Relaxed structures: Pt2SSeTe2

In Pt2SSeTe2, one S atom in 6 was replaced by As or Br. All runs used one cell of 36 atoms, in which the atoms and the lattice relaxed.

Pt2SSeTe2 (P-3m1), relaxed in r2SCAN+D3(BJ) (VASP):
{"group": "P-3m1", "cell": {"a": 3.86, "c": 20.103}, "sites": [["Pt", "1a", 0, 0, 0], ["Pt", "1b", 0, 0, 0.5], ["Pt", "2c", 0, 0, 0.2582], ["S", "2d", "1/3", "2/3", 0.446], ["Se", "2d", "1/3", "2/3", 0.9386], ["Te", "2d", "1/3", "2/3", 0.1862], ["Te", "2d", "1/3", "2/3", 0.6698]]}

Pt2SSeTe2 (P-3m1), relaxed in rev-vdW-DF2 (VASP):
{"group": "P-3m1", "cell": {"a": 3.892, "c": 19.887}, "sites": [["Pt", "1a", 0, 0, 0], ["Pt", "1b", 0, 0, 0.5], ["Pt", "2c", 0, 0, 0.258], ["S", "2d", "1/3", "2/3", 0.4453], ["Se", "2d", "1/3", "2/3", 0.9375], ["Te", "2d", "1/3", "2/3", 0.1847], ["Te", "2d", "1/3", "2/3", 0.6684]]}

As substituting for S in Pt2SSeTe2 (P-3m1), 1 in 6, relaxed in r2SCAN+D3(BJ) (VASP):
{"group": "P31m", "cell": {"a": 6.704, "c": 20.112}, "sites": [["As", "1a", 0, 0, 0.4418], ["Pt", "3c", 0, 0.3327, 0.2581], ["Pt", "3c", 0, 0.333, 0.5002], ["Pt", "3c", 0, 0.3334, 0.9997], ["Pt", "3c", 0, 0.3339, 0.7424], ["S", "2b", "1/3", "2/3", 0.4474], ["S", "3c", 0, 0.6852, 0.5538], ["Se", "1a", 0, 0, 0.9385], ["Se", "2b", "1/3", "2/3", 0.9386], ["Se", "3c", 0, 0.6672, 0.0608], ["Te", "1a", 0, 0, 0.1866], ["Te", "1a", 0, 0, 0.6713], ["Te", "2b", "1/3", "2/3", 0.1865], ["Te", "2b", "1/3", "2/3", 0.6705], ["Te", "3c", 0, 0.668, 0.8138], ["Te", "3c", 0, 0.6682, 0.3298]]}

As substituting for S in Pt2SSeTe2 (P-3m1), 1 in 6, relaxed in rev-vdW-DF2 (VASP):
{"group": "P31m", "cell": {"a": 6.762, "c": 19.886}, "sites": [["As", "1a", 0, 0, 0.4417], ["Pt", "3c", 0, 0.3326, 0.257], ["Pt", "3c", 0, 0.3334, 0.9997], ["Pt", "3c", 0, 0.334, 0.501], ["Pt", "3c", 0, 0.334, 0.7427], ["S", "2b", "1/3", "2/3", 0.4473], ["S", "3c", 0, 0.6843, 0.5552], ["Se", "1a", 0, 0, 0.9374], ["Se", "2b", "1/3", "2/3", 0.9376], ["Se", "3c", 0, 0.6672, 0.0619], ["Te", "1a", 0, 0, 0.184], ["Te", "1a", 0, 0, 0.6702], ["Te", "2b", "1/3", "2/3", 0.184], ["Te", "2b", "1/3", "2/3", 0.6694], ["Te", "3c", 0, 0.6678, 0.3303], ["Te", "3c", 0, 0.668, 0.8156]]}

Br substituting for S in Pt2SSeTe2 (P-3m1), 1 in 6, relaxed in r2SCAN+D3(BJ) (VASP):
{"group": "P31m", "cell": {"a": 6.707, "c": 20.451}, "sites": [["Br", "1a", 0, 0, 0.4345], ["Pt", "3c", 0, 0.3318, 0.2489], ["Pt", "3c", 0, 0.3341, 0.9976], ["Pt", "3c", 0, 0.3343, 0.7441], ["Pt", "3c", 0, 0.3421, 0.5119], ["S", "2b", "1/3", "2/3", 0.4609], ["S", "3c", 0, 0.6874, 0.564], ["Se", "1a", 0, 0, 0.9366], ["Se", "2b", "1/3", "2/3", 0.9379], ["Se", "3c", 0, 0.6678, 0.0576], ["Te", "1a", 0, 0, 0.1774], ["Te", "1a", 0, 0, 0.6696], ["Te", "2b", "1/3", "2/3", 0.1799], ["Te", "2b", "1/3", "2/3", 0.6748], ["Te", "3c", 0, 0.6629, 0.32], ["Te", "3c", 0, 0.6688, 0.8142]]}

Br substituting for S in Pt2SSeTe2 (P-3m1), 1 in 6, relaxed in rev-vdW-DF2 (VASP):
{"group": "P31m", "cell": {"a": 6.765, "c": 20.15}, "sites": [["Br", "1a", 0, 0, 0.4343], ["Pt", "3c", 0, 0.3313, 0.251], ["Pt", "3c", 0, 0.334, 0.9982], ["Pt", "3c", 0, 0.3346, 0.7442], ["Pt", "3c", 0, 0.3425, 0.509], ["S", "2b", "1/3", "2/3", 0.4565], ["S", "3c", 0, 0.6843, 0.5621], ["Se", "1a", 0, 0, 0.936], ["Se", "2b", "1/3", "2/3", 0.9371], ["Se", "3c", 0, 0.6678, 0.0595], ["Te", "1a", 0, 0, 0.1777], ["Te", "1a", 0, 0, 0.6688], ["Te", "2b", "1/3", "2/3", 0.1801], ["Te", "2b", "1/3", "2/3", 0.6728], ["Te", "3c", 0, 0.6623, 0.3234], ["Te", "3c", 0, 0.6689, 0.816]]}
